Trigonal Ca3Fe6NiB2 from first principles

The starting structure is that of Ca3Ni7B2 (R-3m), with the Ni on one of its sites replaced by Fe.

VASP relaxed the atoms and the lattice in PBE, with PBE PAW potentials (B, Ca_pv, Fe_pv, Ni_pv), a 520 eV cutoff, Gaussian smearing of 0.1 eV and 6×6×6 k-points along the computed cell's own vectors. The spins are collinear and spin–orbit coupling is left out, so no moment has an orbital part. An atom's moment is the part within a sphere round it, so the atoms' moments needn't add up to the cell's. In a test, such moments on V to Ni lay typically 0.2 to 0.4 μB from measured ordered moments. In a test, a search of spin orders like the one below ended with antiparallel spins for three in four known antiferromagnets, and with parallel ones for seven in eight ferromagnets.

Computing times, on virtual CPUs of a shared server
Method | k-points | Work | Runs | Total CPU time
PBE (VASP) | 6×6×6 | 1 cell of 12 atoms, relaxed | 6 | 17 h
A total includes any relaxation, mostly from another method's geometry, and further runs for band edges, spin states, other properties or references, whose cells and meshes can differ.

The PBE formation energy is against the pure elements, each relaxed by the same method, and has no fitted corrections. In a test on known compounds, such values lay typically 0.05 eV per atom from measured enthalpies, and over 0.18 in one case of ten. It doesn't show whether the crystal is stable against other compounds.

The crystal is trigonal, R-3m (No. 166, hexagonal axes), with a = 5.205 Å, c = 21.698 Å. These and the sites are of the conventional cell, and the computed one has 12 atoms.

Element | Site | Position | Spin moment in PBE (μB)
B | 6c | 0, 0, 0.1686 | −0.15
Ca | 6c | 0, 0, 0.3555 | −0.19
Ca | 3b | 0, 0, 1/2 | −0.13
Fe | 18h | 0.3254, 0.1627, 0.1011 | 2.07
Ni | 3a | 0, 0, 0 | 0.56

Property | Method and value
Net spin moment of the 12-atom cell | PBE gives 11.87 μB
Formation energy | PBE gives −0.018 eV/atom
Volume | PBE gives 14.14 Å³ per atom

In PBE the state given has parallel spins, and no gap or one of under 0.1 eV. Its spins started with sizes of 3 μB on Fe and 1.5 μB on Ni. The crystal was first relaxed from a start with parallel spins, and two other patterns of signs were then tried at that geometry. The first state is the one given. The nearest other had antiparallel spins that cancel, and lay 50 meV per atom of Fe or Ni above it. An order that wasn't tried may lie lower. The relaxation kept the symmetry of the atoms and their starting spins. Any distortions of under 0.02 Å were then averaged out.